Crystal record: Ti3CuGa3 (C2/m)

The starting structure is a calculated one from the Alexandria database (agm005927564).

Method
r2SCAN: meta-GGA DFT (our DFT code), gave the structure
HSE06: hybrid DFT (our DFT code), at the r2SCAN geometry
PBEsol: plane-wave DFT (our DFT code), relaxed for itself

Computing times, on virtual CPUs of a shared AMD EPYC server
Method | k-points | One run
r2SCAN (our DFT code) | 11×11×2 | 2.1 min on 1 CPU
r2SCAN (VASP) | 11×11×2 | not given
PBEsol (our DFT code) | 11×11×2 | 94 s on 1 CPU
r2SCAN (our DFT code, second run) | 11×11×2 | 70 s on 2 CPUs
MS1 (VASP) | 11×11×2 | not given
HSE06 (our DFT code) | 10×10×2 | 68 s on 12 CPUs
One run is the wall time to compute the 14-atom cell from scratch, at fixed geometry with those k-points, plus any analysis of its bands, orbitals and charges, which differs between methods.

HSE06 tends to make a metal's bands too wide and its moments too large, so a GGA is often nearer to measurement. The density of states is a broadened average over interpolated bands, and can be 20% or more from the value at the Fermi level itself.

Properties
Property | Method and value
Formation energy (eV/atom) | r2SCAN gives −0.404, PBEsol gives −0.401
Volume per atom (Å³) | r2SCAN gives 15.33, PBEsol gives 15.05
Bulk modulus (GPa) | PBEsol gives 131
Density of states within 0.4 eV of E_F (states/eV per atom) | r2SCAN gives 0.67, HSE06 gives 0.48, PBEsol gives 0.73
Shear modulus (GPa) | PBEsol gives 66
Debye temperature from elasticity (K) | PBEsol gives 426

It has no band gap in r2SCAN, and the states at the Fermi level are mainly Ti d. It has none in HSE06 either.

Stability
At 0 K, PBEsol finds no imaginary vibration at the zone centre, though the machine-learned potential PET-OMat-S finds a vibration that is very soft or unstable.

Structure
The crystal is monoclinic (C2/m). Its primitive cell in extended XYZ format, in Å:
14
Lattice="5.1471 -1.5568 0.0002 5.1471 1.5568 0.0002 -4.2436 0 13.3891" pbc="T T T"
Ti -0.394 0 1.834
Ti 6.445 0 11.556
Ti -0.404 0 5.714
Ti 6.455 0 7.676
Ti -0.444 0 9.744
Ti 6.495 0 3.645
Cu 2.436 0 1.761
Cu 3.615 0 11.628
Ga -0.39 0 13.094
Ga 6.441 0 0.296
Ga 2.247 0 5.695
Ga 3.804 0 7.695
Ga 3.797 0 3.743
Ga 2.254 0 9.646